Relaxed structures: Rb2O

One point defect at a time was put into Rb2O: O vacancy; H interstitial. The perfect cell has 24 atoms. Its lattice was held, and the atoms relaxed.

Rb2O (Fm-3m), relaxed in r2SCAN+D3(BJ)-ATM (our DFT code):
{"group": "Fm-3m", "cell": {"a": 6.709}, "sites": [["O", "4a", 0, 0, 0], ["Rb", "8c", 0.25, 0.25, 0.25]]}

A neutral O vacancy in Rb2O (Fm-3m), 24-atom cell, relaxed in r2SCAN (our DFT code):
{"group": "Fm-3m", "cell": {"a": 13.497}, "sites": [["O", "4b", 0, 0, 0.5], ["O", "24d", 0, 0.25, 0.25], ["Rb", "32f", 0.1228, 0.1228, 0.3772], ["Rb", "32f", 0.1327, 0.1327, 0.1327]]}

A neutral O vacancy in Rb2O (Fm-3m), 24-atom cell, relaxed in PBEsol (our DFT code):
{"group": "Fm-3m", "cell": {"a": 13.379}, "sites": [["O", "4b", 0, 0, 0.5], ["O", "24d", 0, 0.25, 0.25], ["Rb", "32f", 0.1228, 0.1228, 0.3772], ["Rb", "32f", 0.1326, 0.1326, 0.1326]]}

A neutral O vacancy in Rb2O (Fm-3m), 24-atom cell, relaxed in r2SCAN+D3(BJ)-ATM (our DFT code):
{"group": "Fm-3m", "cell": {"a": 13.419}, "sites": [["O", "4b", 0, 0, 0.5], ["O", "24d", 0, 0.25, 0.25], ["Rb", "32f", 0.1229, 0.1229, 0.3771], ["Rb", "32f", 0.1324, 0.1324, 0.1324]]}

A neutral O vacancy in Rb2O (Fm-3m), 24-atom cell, relaxed in LDA (SIESTA):
{"group": "Fm-3m", "cell": {"a": 13.092}, "sites": [["O", "4b", 0, 0, 0.5], ["O", "24d", 0, 0.25, 0.25], ["Rb", "32f", 0.123, 0.123, 0.377], ["Rb", "32f", 0.1314, 0.1314, 0.1314]]}

A neutral H interstitial in Rb2O (Fm-3m), 24-atom cell, spin-polarized, relaxed in r2SCAN (our DFT code):
{"group": "R3m", "cell": {"a": 9.544, "c": 23.377}, "sites": [["H", "3a", 0, 0, 0.4815], ["O", "3a", 0, 0, 0.0054], ["O", "3a", 0, 0, 0.523], ["O", "9b", 0.0028, 0.5014, 0.5058], ["O", "9b", 0.1673, 0.3345, 0.339], ["Rb", "3a", 0, 0, 0.1305], ["Rb", "3a", 0, 0, 0.3611], ["Rb", "3a", 0, 0, 0.6381], ["Rb", "3a", 0, 0, 0.8793], ["Rb", "9b", 0.0107, 0.5054, 0.8836], ["Rb", "9b", 0.0137, 0.5069, 0.6303], ["Rb", "9b", 0.1689, 0.3379, 0.7146], ["Rb", "9b", 0.1716, 0.3433, 0.462]]}

A neutral H interstitial in Rb2O (Fm-3m), 24-atom cell, spin-polarized, relaxed in PBEsol (our DFT code):
{"group": "R3m", "cell": {"a": 9.46, "c": 23.173}, "sites": [["H", "3a", 0, 0, 0.4816], ["O", "3a", 0, 0, 0.0054], ["O", "3a", 0, 0, 0.524], ["O", "9b", 0.0031, 0.5015, 0.5056], ["O", "9b", 0.1672, 0.3343, 0.339], ["Rb", "3a", 0, 0, 0.1307], ["Rb", "3a", 0, 0, 0.3611], ["Rb", "3a", 0, 0, 0.6385], ["Rb", "3a", 0, 0, 0.879], ["Rb", "9b", 0.0105, 0.5052, 0.8837], ["Rb", "9b", 0.0139, 0.507, 0.6302], ["Rb", "9b", 0.1691, 0.3383, 0.7146], ["Rb", "9b", 0.1716, 0.3433, 0.4617]]}

A neutral H interstitial in Rb2O (Fm-3m), 24-atom cell, spin-polarized, relaxed in r2SCAN+D3(BJ)-ATM (our DFT code):
{"group": "R3m", "cell": {"a": 9.489, "c": 23.242}, "sites": [["H", "3a", 0, 0, 0.4809], ["O", "3a", 0, 0, 0.0055], ["O", "3a", 0, 0, 0.5226], ["O", "9b", 0.0027, 0.5014, 0.5058], ["O", "9b", 0.1673, 0.3346, 0.3391], ["Rb", "3a", 0, 0, 0.1305], ["Rb", "3a", 0, 0, 0.3613], ["Rb", "3a", 0, 0, 0.6379], ["Rb", "3a", 0, 0, 0.8793], ["Rb", "9b", 0.0108, 0.5054, 0.8836], ["Rb", "9b", 0.0135, 0.5068, 0.6304], ["Rb", "9b", 0.1688, 0.3375, 0.7147], ["Rb", "9b", 0.1713, 0.3426, 0.4621]]}

A neutral H interstitial in Rb2O (Fm-3m), 24-atom cell, spin-polarized, relaxed in LDA (SIESTA):
{"group": "R3m", "cell": {"a": 9.257, "c": 22.676}, "sites": [["H", "3a", 0, 0, 0.4796], ["O", "3a", 0, 0, 0.0058], ["O", "3a", 0, 0, 0.5238], ["O", "9b", 0.0025, 0.5013, 0.5056], ["O", "9b", 0.1674, 0.3349, 0.3392], ["Rb", "3a", 0, 0, 0.1306], ["Rb", "3a", 0, 0, 0.3606], ["Rb", "3a", 0, 0, 0.6382], ["Rb", "3a", 0, 0, 0.8786], ["Rb", "9b", 0.0109, 0.5055, 0.8837], ["Rb", "9b", 0.0143, 0.5071, 0.6304], ["Rb", "9b", 0.1684, 0.3367, 0.7149], ["Rb", "9b", 0.1697, 0.3394, 0.4621]]}
